Crystal record: Nb5Mn4Co (P4/mmm)

This crystal was modelled from Nb5Mn4Ru (P4/mmm) by replacing Ru by Co.

Method
The geometry is from r2SCAN (VASP, 500 eV cutoff) under symmetry constraints. Values from PBEsol (VASP) and the machine-learned potential PET-OMat-S follow a separate relaxation.

Computing times, on virtual CPUs of a shared Intel Xeon server
Method | k-points | One run
r2SCAN (VASP) | 11×11×2 | 6.7 min on 16 CPUs
PBEsol (VASP) | 11×11×2 | 2.7 min on 12 CPUs
PET-OMat-S | n/a | under 1 s on 1 CPU
One run is the wall time to compute the 10-atom cell from scratch, at fixed geometry with those k-points, plus any analysis of its bands, orbitals and charges, which differs between methods.

r2SCAN tends to overstate a metal's moments. The formation energy's elemental references include antiferromagnetic fcc Mn. Optical values are for the mean permittivity over polarisations, from direct transitions, broadened by 0.1 eV or more, and lack excitons, local fields and phonons. They have a k-mesh of their own (16×16×4), which can leave them a few per cent off. Free electrons have Gaussian fillings of 0.2 eV here, and an assumed damping of 0.1 eV. In tests on known metals, the reflectance of orange or red light was typically 5 points off, but up to 30 in coloured ones such as copper and gold. In tests on known crystals, the index and extinction at 193 nm were typically 0.1 off, and at times 0.6. The density of states is a broadened average over interpolated bands, and can be 20% or more from the value at the Fermi level itself. The spins were started parallel, and another order may lie lower.

Structure
Tetragonal, P4/mmm (No. 123), with a = 3.056 Å, c = 15.288 Å
Mn 2h (1/2, 1/2, 0.0996), 2h (1/2, 1/2, 0.2994)
Nb 1a (0, 0, 0), 2g (0, 0, 0.1993), 2g (0, 0, 0.3978)
Co 1d (1/2, 1/2, 1/2)

Properties
Property | r2SCAN | PBEsol | PET-OMat-S
Formation energy (eV/atom) | −0.016 | −0.132 | −0.108
Spin moment per atom (μB) | 0.18 | 0.16 | n/a
Volume per atom (Å³) | 14.28 | 13.88 | 14.51
Reflectance at 589 nm (%) | 61.2 | 67.0 | n/a
Refractive index at 589 nm | 5.22 | 4.75 | n/a
Extinction coefficient at 193 nm | 2.86 | 2.84 | n/a
Bulk modulus (GPa) | n/a | n/a | 197
Density of states at E_F (states/eV per atom) | 0.35 | 0.51 | n/a

It has no band gap in r2SCAN, and the states at the Fermi level are mainly Mn d and Nb d.

Stability
At 0 K, PET-OMat-S finds no imaginary vibration in a supercell of 40 atoms.